Relaxed structures: ScInS2

In ScInS2, every Sc atom was replaced by Ga or Y. Each began in the structure of ScInS2, and the atoms and the lattice relaxed within its symmetry.

GaInS2 (R3m), unstable to distortion according to a learned potential, relaxed in HSE06 (VASP):
{"group": "R3m", "cell": {"a": 3.591, "c": 23.769}, "sites": [["Ga", "3a", 0, 0, 0.9997], ["In", "3a", 0, 0, 0.8507], ["S", "3a", 0, 0, 0.3816], ["S", "3a", 0, 0, 0.5997]]}

GaInS2 (R3m), unstable to distortion according to a learned potential, relaxed in r2SCAN (VASP):
{"group": "R3m", "cell": {"a": 3.591, "c": 23.38}, "sites": [["Ga", "3a", 0, 0, 0.0001], ["In", "3a", 0, 0, 0.8486], ["S", "3a", 0, 0, 0.3836], ["S", "3a", 0, 0, 0.5994]]}

GaInS2 (R3m), held on the lattice of ScInS2, relaxed in HSE06 (VASP):
{"group": "R3m", "cell": {"a": 3.733, "c": 22.628}, "sites": [["Ga", "3a", 0, 0, 0.001], ["In", "3a", 0, 0, 0.1819], ["S", "3a", 0, 0, 0.3845], ["S", "3a", 0, 0, 0.6008]]}

GaInS2 (R3m), held on the lattice of ScInS2, relaxed in r2SCAN (VASP):
{"group": "R3m", "cell": {"a": 3.736, "c": 22.576}, "sites": [["Ga", "3a", 0, 0, 0.0011], ["In", "3a", 0, 0, 0.1821], ["S", "3a", 0, 0, 0.385], ["S", "3a", 0, 0, 0.6001]]}
